Tetragonal CoFeAl4 from first principles

CoFeAl4 was derived from MnFeAl4 (P4/mmm) by replacing Mn by Co.

Method
Our DFT code relaxed the cell in PBEsol, with our DFT code's soft PAW datasets, plane waves to 420 eV, Gaussian smearing of 0.1 eV. A copy was also relaxed with the hybrid HSE06 (our DFT code), the machine-learned potential PET-OMat-S and r2SCAN (VASP).

Computing times, on virtual CPUs of a shared Intel Xeon server
Method | k-points | One run
PBEsol (our DFT code) | 13×13×5 | 68 s on 1 CPU
r2SCAN (VASP) | 13×13×5 | not given
r2SCAN (our DFT code) | 13×13×5 | 61 s on 1 CPU
HSE06 (our DFT code) | 12×12×5 | 88 s on 8 CPUs
PET-OMat-S | n/a | under 1 s on 1 CPU
PBEsol+DMFT (w2dynamics) | 12×12×4 | not given
One run is the wall time to compute the 6-atom cell from scratch, at fixed geometry with those k-points, plus any analysis of its bands, orbitals and charges, which differs between methods. DMFT's k-points and times are for primitive cells, which can have fewer atoms, and one run covers its bands and all the iterations of its loop.

HSE06 tends to make a metal's bands too wide and its moments too large, so a GGA is often nearer to measurement. The density of states is a broadened average over interpolated bands, and can be 20% or more from the value at the Fermi level itself. The spins were started parallel, and another order may lie lower.

Structure
The crystal is tetragonal (P4/mmm). Its primitive cell in extended XYZ format, in Å:
6
Lattice="2.9954 0 0 0 2.9954 0 0 0 8.3733" pbc="T T T"
Al 0 0 2.908
Al 0 0 5.466
Al 1.498 1.498 1.285
Al 1.498 1.498 7.088
Co 0 0 0
Fe 1.498 1.498 4.187

Properties
Property | PBEsol | HSE06 | PET-OMat-S | r2SCAN
Formation energy (eV/atom) | −0.406 | n/a | −0.384 | n/a
Spin moment per atom (μB) | 0.06 | 0.17 | n/a | 0.17
Volume per atom (Å³) | 12.52 | n/a | 12.86 | n/a
Bulk modulus (GPa) | 153 | n/a | 133 | n/a
Density of states within 0.4 eV of E_F (states/eV per atom) | 0.41 | 0.07 | n/a | 0.19
Shear modulus (GPa) | 90 | n/a | 68 | n/a

It has no band gap in PBEsol, and the states at the Fermi level are mainly Co d and Fe d. It has none in HSE06 either. Dynamical mean-field theory (PBEsol+DMFT in w2dynamics; U = 7.3 eV and J = 0.88 eV on Co d; U = 6.6 eV and J = 0.82 eV on Fe d) describes the paramagnet at 600 K. Such results depend on U and J. The paramagnet is a Fermi liquid. It has a mass enhancement of 1.7 and no large unscreened d moment.

Stability
At 0 K, PBEsol finds no imaginary vibration at the zone centre, though r2SCAN in our DFT code finds it unstable against strain.